Computed properties of Y3VO6 (R3)

This crystal was modelled from Ti2O3 (R-3c) by replacing 75% of the Ti by Y in an ordered pattern, then replacing Ti by V.

r2SCAN: meta-GGA DFT (our DFT code), gave the structure
PBEsol: plane-wave DFT (our DFT code), relaxed for itself
CHGNet 0.3.0: machine-learned potential, relaxed for itself

Computing times, on virtual CPUs of a shared AMD EPYC server
Method | k-points | One run
r2SCAN (our DFT code) | 7×7×7 | 2.1 min on 1 CPU
r2SCAN (VASP) | 7×7×7 | not given
PBEsol (our DFT code) | 7×7×7 | 1.8 min on 1 CPU
MS1 (VASP) | 7×7×7 | not given
r2SCAN+D3(BJ)-ATM (our DFT code) | 7×7×7 | 95 s on 1 CPU
HSE06 (VASP) | 4×4×4 | not given
CHGNet 0.3.0 | n/a | under 1 s on 1 CPU
One run is the wall time to compute the 10-atom cell from scratch, at fixed geometry with those k-points, plus any analysis of its bands, orbitals and charges, which differs between methods.

Bulk Y3VO6 was computed with parallel spins. At its relaxed geometry under PBEsol, the lower of two antiparallel starts ends about 25 meV per magnetic atom higher, and no other order was tried. A review of the runs doubts the band gap from r2SCAN (our DFT code), r2SCAN+D3(BJ)-ATM (our DFT code), MS1 (VASP) and HSE06 (VASP), as the run may have ended in a false, metastable or unconverged electronic or spin state.

Formation energy (eV/atom): r2SCAN gives −3.465, PBEsol gives −3.207
Spin moment per atom (μB): r2SCAN gives 0.20, PBEsol gives 0.20
Volume per atom (Å³): r2SCAN gives 13.20, PBEsol gives 12.94, CHGNet 0.3.0 gives 13.76
Bulk modulus (GPa): CHGNet 0.3.0 gives 129

It has no band gap in r2SCAN, and the states at the Fermi level are mainly V d. The hybrid HSE06 in our DFT code has no result, as its electronic state failed the program's own checks. PBEsol+DMFT in the program w2dynamics has no result, as its self-consistent loop didn't settle.

At 0 K, CHGNet 0.3.0 finds no imaginary vibration in a supercell of 80 atoms.

The crystal is trigonal (R3). Its primitive cell in extended XYZ format, in Å:
10
Lattice="2.8056 1.6198 4.8425 -2.8056 1.6198 4.8425 0 -3.2396 4.8425" pbc="T T T"
O -1.091 -1.812 6.053
O 1.233 1.538 8.38
O 2.114 -0.039 6.053
O -1.949 0.298 8.38
O -1.023 1.851 6.053
O 0.716 -1.837 8.38
Y 0 0 9.324
Y 0 0 5.306
Y 0 0 12.5
V 0 0 2.211